Crystal record: Cd3Hg2Se4Te (R3m)

This crystal was built from Cd3Zn2Se4Te (R3m; itself made from CdSe by substitution) by replacing Zn by Hg.

Structure relaxed by r2SCAN in a DFT program. Relaxed separately: the hybrid HSE06, PBEsol and the hybrid HISS+SOC.

Computing times, on virtual CPUs of a shared AMD EPYC server
Method | k-points | One run
r2SCAN | 7×7×7 | 2.2 min on 2 CPUs
PBEsol | 7×7×7 | 2.5 min on 1 CPU
r2SCAN+rVV10 | 7×7×7 | 63 s on 2 CPUs
HSE06 | 4×4×4 | 85 s on 4 CPUs
HISS+SOC | 4×4×4 | 4 min on 16 CPUs
One run is the wall time to compute the 10-atom cell from scratch, at fixed geometry with those k-points, plus any analysis of its bands, orbitals and charges, which differs between methods. Semilocal runs correct the energies, forces and stresses of HSE06 and HISS+SOC for a coarse k-mesh, and a single run's time leaves them out.

HISS is a doubly range-separated hybrid on PBE, with exact exchange only at middle range. The HSE06 k-mesh is coarse, which can put its gap about 0.1 eV off.

The crystal is trigonal (R3m). Its primitive cell in POSCAR format:
Cd3Hg2Se4Te
1.0
2.2065 3.8218 0
-2.2065 3.8218 0
0 -2.5479 17.9815
Hg Se Cd Te
2 4 3 1
Direct
0.998 0.998 0.994
0.3973 0.3973 0.1918
0.6488 0.6488 0.9463
0.2508 0.2508 0.7525
0.8528 0.8528 0.5585
0.0476 0.0476 0.1429
0.5995 0.5995 0.7985
0.2016 0.2016 0.6048
0.8038 0.8038 0.4113
0.4498 0.4498 0.3493

At 0 K, PBEsol finds no imaginary vibration at the zone centre.

Property | Method and value
Band gap (eV) | r2SCAN gives 0.00, HSE06 gives 0.29, PBEsol gives 0.00, HISS+SOC gives 0.33
Formation energy (eV/atom) | r2SCAN gives −0.515, HSE06 gives −0.549, PBEsol gives −0.383
Volume per atom (Å³) | r2SCAN gives 30.33, HSE06 gives 30.36, PBEsol gives 29.54, HISS+SOC gives 29.63
Bulk modulus (GPa) | r2SCAN gives 48, PBEsol gives 49
Harmonic-mean electron mass (m_e) | HISS+SOC gives 0.065
Harmonic-mean hole mass (m_e) | HISS+SOC gives 0.17
Shear modulus (GPa) | r2SCAN gives 14, PBEsol gives 14
Debye temperature from elasticity (K) | r2SCAN gives 159, PBEsol gives 160
Highest TO phonon at Γ (cm⁻¹) | PBEsol gives 191

It has no band gap in r2SCAN. The force field Stillinger-Weber disagrees on the highest TO phonon at Γ, giving 251 cm⁻¹.